HfNbZrTiO8 (Pm)

HfNbZrTiO8 was modelled from Hf2ZrTiO8 (Pm; itself made from HfO2 by substitution) by replacing 50% of the Hf by Nb in an ordered pattern.

Method
PBEsol: plane-wave DFT (Quantum ESPRESSO), gave the structure
PBE+U: plane-wave DFT (VASP; U = 4.2 eV on Ti d), at the PBEsol geometry
MACE-MPA-0: machine-learned potential, relaxed for itself

Computing times, on virtual CPUs of a shared server
Method | k-points | One run
PBEsol (Quantum ESPRESSO) | 6×9×4 | 1.8 min on 16 CPUs
PBE+U (VASP) | 6×9×4 | not given
r2SCAN (VASP) | 6×9×4 | not given
MACE-MPA-0 | n/a | under 1 s on 1 CPU
One run is the wall time to compute the 12-atom cell from scratch, at fixed geometry with those k-points, plus any analysis of its bands, orbitals and charges, which differs between methods.

The spins were started parallel, and another order may lie lower.

Structure
The crystal is monoclinic (Pm). Its primitive cell in extended XYZ format, in Å:
12
Lattice="1.383 -5.1288 0 0 0 3.3571 -7.613 0.0582 0" pbc="T T T"
O -4.918 -3.36 0
O -6.4 -4.213 1.679
O 0.424 -1.586 1.679
O -5.435 -0.909 0
O -0.971 -3.44 0
O -2.66 -4.205 1.679
O -3.464 -1.613 1.679
O -1.525 -0.934 0
Ti -5.411 -2.42 1.679
Zr -3.459 -0.106 0
Nb -7.194 -0.044 0
Hf -1.558 -2.436 1.679

Properties
Property | PBEsol | PBE+U | MACE-MPA-0
Band gap (eV) | 0.00 | 0.69 | n/a
Formation energy (eV/atom) | −3.180 | n/a | −3.220
Spin moment per atom (μB) | 0.08 | 0.08 | n/a
Volume per atom (Å³) | 10.90 | n/a | 11.33
Bulk modulus (GPa) | n/a | n/a | 137

It has no band gap in PBEsol, and the states at the Fermi level are mainly Ti d and Nb d.

Stability
At 0 K, MACE-MPA-0 finds no imaginary vibration in a supercell of 48 atoms.